Relaxed structures: CuGaBTe4

A uniaxial stress strained CuGaBTe4 along [001]. Positive strain is tensile. Indices refer to the conventional cell of the ordered crystal (I-4). The atoms and the rest of the lattice relaxed, so that the only stress is the imposed one.

CuGaBTe4 (I-4), -1% uniaxial strain along [001], relaxed in PBE (GPAW):
{"group": "I-4", "cell": {"a": 5.555, "c": 11.941}, "sites": [["B", "2c", 0, 0.5, 0.25], ["Cu", "2b", 0, 0, 0.5], ["Ga", "2d", 0, 0.5, 0.75], ["Te", "8g", 0.203, 0.7388, 0.1243]]}

CuGaBTe4 (I-4), -2% uniaxial strain along [001], relaxed in PBE (GPAW):
{"group": "I-4", "cell": {"a": 5.569, "c": 11.82}, "sites": [["B", "2c", 0, 0.5, 0.25], ["Cu", "2b", 0, 0, 0.5], ["Ga", "2d", 0, 0.5, 0.75], ["Te", "8g", 0.2023, 0.7392, 0.1236]]}

CuGaBTe4 (I-4), -3% uniaxial strain along [001], relaxed in PBE (GPAW):
{"group": "I-4", "cell": {"a": 5.585, "c": 11.7}, "sites": [["B", "2c", 0, 0.5, 0.25], ["Cu", "2b", 0, 0, 0.5], ["Ga", "2d", 0, 0.5, 0.75], ["Te", "8g", 0.2017, 0.7396, 0.123]]}

CuGaBTe4 (I-4), -3% uniaxial strain along [001], other dimensions held, relaxed in PBE (GPAW):
{"group": "I-4", "cell": {"a": 5.542, "c": 11.7}, "sites": [["B", "2c", 0, 0.5, 0.25], ["Cu", "2b", 0, 0, 0.5], ["Ga", "2d", 0, 0.5, 0.75], ["Te", "8g", 0.2007, 0.741, 0.1226]]}
